Ga6Al4As3NP6 (C2)

Ga6Al4As3NP6 was derived from Ga3Al2N2P3 (I-4m2; itself made from GaP by substitution) by replacing 75% of the N by As in an ordered pattern.

How was it computed?
VASP relaxed the cell in r2SCAN, with PBE PAW potentials (N, Al, P, Ga_d, As), a 520 eV cutoff, Gaussian smearing of 0.02 eV. That geometry also served for the hybrid HSE06 (VASP).

Computing times, on virtual CPUs of a shared Intel Xeon server
Method | k-points | One run
r2SCAN (VASP) | 4×4×4 | 3.8 min on 12 CPUs
HSE06 (VASP) | 2×2×2 | 4.6 min on 16 CPUs
One run is the wall time to compute the 20-atom cell from scratch, at fixed geometry with those k-points, plus any analysis of its bands, orbitals and charges, which differs between methods.

The formation energy's elemental references include orthorhombic P.

Where are the atoms?
data_Ga6Al4As3NP6
_symmetry_space_group_name_H-M 'C2'
_symmetry_Int_Tables_number 5
_cell_length_a 5.428
_cell_length_b 26.903
_cell_length_c 5.426
_cell_angle_alpha 90
_cell_angle_beta 90.09
_cell_angle_gamma 90
loop_
_atom_site_label
_atom_site_fract_x
_atom_site_fract_y
_atom_site_fract_z
As1 0 0.6007 0
As2 0 0.096 0.5
As3 0 0.4013 0
N1 0 0.9013 0.5
Al1 0.2588 0.0436 0.2391
Al2 0.2882 0.4417 0.2887
P1 0 0.2016 0
P2 0 0.7058 0.5
P3 0 0.9923 0
P4 0 0.4927 0.5
P5 0 0.8056 0
P6 0 0.3052 0.5
Ga1 0.2783 0.3561 0.7213
Ga2 0.2419 0.2545 0.2397
Ga3 0.2494 0.1529 0.7417

What is known of its stability?
At 0 K, the machine-learned potential PET-OMAD-S finds no imaginary vibration in a supercell of 80 atoms. Its r2SCAN energy of mixing from Ga3Al2N2P3 and Ga3Al2As2P3 in the I-4m2 structure is +6 meV/atom.

What does the calculation predict?
Property | Method and value
Band gap (eV) | r2SCAN gives 1.35, HSE06 gives 1.81
Formation energy (eV/atom) | r2SCAN gives −0.563
Volume per atom (Å³) | r2SCAN gives 19.81
Harmonic-mean electron mass (m_e) | r2SCAN gives 0.392

In r2SCAN the gap is indirect; the valence edge is mainly P p and As p.